Crystal record: ZrW2MoSe3S5 (Pm)

ZrW2MoSe3S5 was modelled from ZrW2MoS8 (Pmm2; itself made from MoS2 by substitution) by replacing 37.5% of the S by Se in an ordered pattern.

VASP relaxed the cell in r2SCAN+D3(BJ), with PBE PAW potentials (S, Se, Zr_sv, Mo_sv, W_sv), a 450 eV cutoff, Gaussian smearing of 0.1 eV. A copy was also relaxed with rev-vdW-DF2 (VASP).

Computing times, on virtual CPUs of a shared Intel Xeon server
Method | k-points | One run
r2SCAN+D3(BJ) (VASP) | 10×3×6 | not given
rev-vdW-DF2 (VASP) | 10×3×6 | not given
HSE06+D3(BJ) (VASP) | 10×4×6 | not given
PBEsol+DMFT (w2dynamics) | 10×6×4 | 18 min on 8 CPUs
One run is the wall time to compute the 12-atom cell from scratch, at fixed geometry with those k-points, plus any analysis of its bands, orbitals and charges, which differs between methods. HSE06+D3(BJ) (VASP) takes its exact exchange from every second k-point along each axis. DMFT's k-points and times are for primitive cells, which can have fewer atoms, and one run covers its bands and all the iterations of its loop.

The formation energy's elemental references include the S8 molecule. Optical values are for the mean permittivity over polarisations, from direct transitions, broadened by 0.1 eV or more, and lack excitons, local fields and phonons. They have a k-mesh of their own (14×4×8), which can leave them a few per cent off. In tests on known crystals, the index and extinction at 193 nm were typically 0.1 off, and at times 0.6.

Property | Method and value
Formation energy (eV/atom) | r2SCAN+D3(BJ) gives −0.958, rev-vdW-DF2 gives −0.908
Volume per atom (Å³) | r2SCAN+D3(BJ) gives 19.92, rev-vdW-DF2 gives 19.87
Reflectance at 589 nm (%) | r2SCAN+D3(BJ) gives 33.9, rev-vdW-DF2 gives 37.5
Refractive index at 589 nm | r2SCAN+D3(BJ) gives 3.67, rev-vdW-DF2 gives 4.02
Extinction coefficient at 193 nm | r2SCAN+D3(BJ) gives 2.20, rev-vdW-DF2 gives 2.21

It has no band gap in r2SCAN+D3(BJ). It has none in HSE06+D3(BJ) either. Dynamical mean-field theory (PBEsol+DMFT in w2dynamics; U = 3.2 eV and J = 0.53 eV on Mo d; a static U of 3 eV on S p and 3 eV on Se p) describes the paramagnet at 600 K. Such results depend on U and J, and some true Mott insulators stay metals. The paramagnet is a Fermi liquid. It has a mass enhancement of 1.0 and no large unscreened d moment.

Its r2SCAN+D3(BJ) energy of mixing from ZrW2MoS8 and ZrW2MoSe8 in the Pmm2 structure is +8 meV/atom.

Monoclinic, Pm (No. 6), with a = 5.753 Å, b = 3.294 Å, c = 12.614 Å, β = 90.1°
Se 1b (0.815, 1/2, 0.6333), 1b (0.173, 1/2, 0.8706), 1a (0.338, 0, 0.3552)
S 1b (0.815, 1/2, 0.3814), 1b (0.172, 1/2, 0.1204), 1a (0.338, 0, 0.6275), 1a (0.670, 0, 0.8829), 1a (0.672, 0, 0.1239)
Zr 1b (0.178, 1/2, 0.4998)
Mo 1b (0.834, 1/2, 0.0026)
W 1a (0.344, 0, 0.0032), 1a (0.651, 0, 0.4992)